Relaxed structures: TaWMo

In TaWMo, one Ta atom in 9 was replaced by Ti, Zr or Nb. All runs used one cell of 27 atoms, in which the atoms and the lattice relaxed.

Ti substituting for Ta in TaWMo (I4mm), 1 in 9, relaxed in r2SCAN:
{"group": "I4mm", "cell": {"a": 9.568, "c": 9.646}, "sites": [["Mo", "2a", 0, 0, 0.9952], ["Mo", "8c", 0.1665, 0.1665, 0.496], ["Mo", "8d", 0, 0.3333, 0.9961], ["Ta", "8c", 0.1668, 0.1668, 0.1656], ["Ta", "8d", 0, 0.3321, 0.6657], ["Ti", "2a", 0, 0, 0.6652], ["W", "2a", 0, 0, 0.3392], ["W", "8c", 0.1665, 0.1665, 0.8383], ["W", "8d", 0, 0.3333, 0.3384]]}

Ti substituting for Ta in TaWMo (I4mm), 1 in 9, relaxed in PBEsol:
{"group": "I4mm", "cell": {"a": 9.516, "c": 9.587}, "sites": [["Mo", "2a", 0, 0, 0.9955], ["Mo", "8c", 0.1664, 0.1664, 0.4964], ["Mo", "8d", 0, 0.3333, 0.9963], ["Ta", "8c", 0.1668, 0.1668, 0.1656], ["Ta", "8d", 0, 0.332, 0.6657], ["Ti", "2a", 0, 0, 0.6653], ["W", "2a", 0, 0, 0.339], ["W", "8c", 0.1664, 0.1664, 0.8379], ["W", "8d", 0, 0.3333, 0.3381]]}

Zr substituting for Ta in TaWMo (I4mm), 1 in 9, relaxed in r2SCAN:
{"group": "I4mm", "cell": {"a": 9.602, "c": 9.688}, "sites": [["Mo", "2a", 0, 0, 0.9969], ["Mo", "8c", 0.1682, 0.1682, 0.4943], ["Mo", "8d", 0, 0.3335, 0.9962], ["Ta", "8c", 0.1667, 0.1667, 0.1656], ["Ta", "8d", 0, 0.3345, 0.6659], ["W", "2a", 0, 0, 0.3368], ["W", "8c", 0.1682, 0.1682, 0.8401], ["W", "8d", 0, 0.3334, 0.3383], ["Zr", "2a", 0, 0, 0.6645]]}

Zr substituting for Ta in TaWMo (I4mm), 1 in 9, relaxed in PBEsol:
{"group": "I4mm", "cell": {"a": 9.549, "c": 9.627}, "sites": [["Mo", "2a", 0, 0, 0.9971], ["Mo", "8c", 0.168, 0.168, 0.4948], ["Mo", "8d", 0, 0.3335, 0.9965], ["Ta", "8c", 0.1667, 0.1667, 0.1656], ["Ta", "8d", 0, 0.3345, 0.6658], ["W", "2a", 0, 0, 0.3367], ["W", "8c", 0.1681, 0.1681, 0.8397], ["W", "8d", 0, 0.3334, 0.3381], ["Zr", "2a", 0, 0, 0.6647]]}

Nb substituting for Ta in TaWMo (I4mm), 1 in 9, relaxed in r2SCAN:
{"group": "I4mm", "cell": {"a": 9.586, "c": 9.658}, "sites": [["Mo", "2a", 0, 0, 0.9964], ["Mo", "8c", 0.1666, 0.1666, 0.4962], ["Mo", "8d", 0, 0.3332, 0.996], ["Nb", "2a", 0, 0, 0.6655], ["Ta", "8c", 0.1668, 0.1668, 0.1655], ["Ta", "8d", 0, 0.3341, 0.6656], ["W", "2a", 0, 0, 0.3379], ["W", "8c", 0.1666, 0.1666, 0.8383], ["W", "8d", 0, 0.3332, 0.3384]]}

Nb substituting for Ta in TaWMo (I4mm), 1 in 9, relaxed in PBEsol:
{"group": "I4mm", "cell": {"a": 9.536, "c": 9.598}, "sites": [["Mo", "2a", 0, 0, 0.9966], ["Mo", "8c", 0.1666, 0.1666, 0.4965], ["Mo", "8d", 0, 0.3332, 0.9963], ["Nb", "2a", 0, 0, 0.6655], ["Ta", "8c", 0.1668, 0.1668, 0.1655], ["Ta", "8d", 0, 0.334, 0.6655], ["W", "2a", 0, 0, 0.3377], ["W", "8c", 0.1665, 0.1665, 0.838], ["W", "8d", 0, 0.3332, 0.3382]]}
